ZrGe2O6 (P-31m)

The starting structure is a calculated one, made by putting other elements into a structure from the Materials Project or the Crystallography Open Database and relaxing it with the learned potential PET-OMat.

Method
Our DFT code relaxed the cell in HSE06, with our DFT code's soft PAW datasets, plane waves to 420 eV, Gaussian smearing of 0.02 eV. That geometry also served for MS0 (VASP). A copy was also relaxed with r2SCAN (our DFT code) and the machine-learned potential SevenNet-0.

Computing times, on virtual CPUs of a shared AMD EPYC server
Method | k-points | One run
HSE06 (our DFT code) | 6×6×6 | 70 s on 2 CPUs
r2SCAN (our DFT code) | 6×6×6 | 21 s on 1 CPU
MS0 (VASP) | 6×6×6 | not given
r2SCAN+rVV10 (our DFT code) | 6×6×6 | 60 s on 1 CPU
HSEsol (our DFT code) | 4×4×4 | 38 s on 1 CPU
SevenNet-0 | n/a | under 1 s on 1 CPU
One run is the wall time to compute the 9-atom cell from scratch, at fixed geometry with those k-points, plus any analysis of its bands, orbitals and charges, which differs between methods. Semilocal runs correct the energies, forces and stresses of HSEsol (our DFT code) for a coarse k-mesh, and a single run's time leaves them out.

MS0 is the first meta-GGA “made simple”. MS0 typically makes a semiconductor's gap 0.6 eV too narrow.

Structure
data_ZrGe2O6
_symmetry_space_group_name_H-M 'P-31m'
_symmetry_Int_Tables_number 162
_cell_length_a 4.861
_cell_length_b 4.861
_cell_length_c 4.57
_cell_angle_alpha 90
_cell_angle_beta 90
_cell_angle_gamma 120
loop_
_atom_site_label
_atom_site_fract_x
_atom_site_fract_y
_atom_site_fract_z
O1 0 0.3523 0.274
Ge1 0.3333 0.6667 0.5
Zr1 0 0 0

Zr has 6 O at 2.12 Å; Ge has 6 O at 1.88 Å.

Stability
At 0 K, PBEsol in our DFT code finds no imaginary vibration at the zone centre.

Properties
Property | Method and value
Band gap (eV) | HSE06 gives 5.36, r2SCAN gives 4.14, MS0 gives 4.18
Formation energy (eV/atom) | HSE06 gives −2.311, r2SCAN gives −2.440, SevenNet-0 gives −2.229
Volume per atom (Å³) | HSE06 gives 10.39, r2SCAN gives 10.45, SevenNet-0 gives 10.82
Bulk modulus (GPa) | SevenNet-0 gives 201
Harmonic-mean hole mass (m_e) | r2SCAN gives 1.92
Shear modulus (GPa) | SevenNet-0 gives 100
Debye temperature from elasticity (K) | SevenNet-0 gives 631

In HSE06 the gap is indirect. The force field rigid-ion Morse disagrees on the shear modulus, giving 150 GPa.